Crystal record: Cs4Ba3Na5 (Amm2)

Cs4Ba3Na5 was modelled from CsK2 (P63/mmc) by replacing K by Ba, then replacing 62.5% of the Ba by Na in an ordered pattern.

Method
Structure relaxed by LDA in the program GPAW. Relaxed separately: the machine-learned potential MACE-MPA-0.

Computing times, on virtual CPUs of a shared server
Method | k-points | One run
LDA (GPAW) | 5×5×3 | 2.7 min on 4 CPUs
MS2 (VASP) | 5×5×3 | not given
MACE-MPA-0 | n/a | under 1 s on 1 CPU
One run is the wall time to compute the 12-atom cell from scratch, at fixed geometry with those k-points, plus any analysis of its bands, orbitals and charges, which differs between methods.

The density of states is a broadened average over interpolated bands, and can be 20% or more from the value at the Fermi level itself.

Structure
The crystal is orthorhombic (Amm2). Its primitive cell in POSCAR format:
Cs4Ba3Na5
1.0
3.9394 -6.8232 0
3.8899 6.7946 0
0 0 12.5397
Na Ba Cs
5 3 4
Direct
0.1852 0.3704 0.75
0.822 0.1456 0.25
0.3236 0.1456 0.25
0.6424 0.8213 0.75
0.1788 0.8213 0.75
0.0085 0.0171 0.9868
0.0085 0.0171 0.5132
0.8195 0.639 0.25
0.3373 0.6746 0.436
0.6684 0.3367 0.9249
0.6684 0.3367 0.5751
0.3373 0.6746 0.064

Stability
At 0 K, MACE-MPA-0 finds no imaginary vibration in a supercell of 48 atoms. In LDA it is unstable against its elements.

Properties
Property | Method and value
Formation energy (eV/atom) | LDA gives 0.091, MACE-MPA-0 gives 0.088
Volume per atom (Å³) | LDA gives 55.71, MACE-MPA-0 gives 68.75
Bulk modulus (GPa) | MACE-MPA-0 gives 4
Density of states within 0.4 eV of E_F (states/eV per atom) | LDA gives 1.04

It has no band gap in LDA.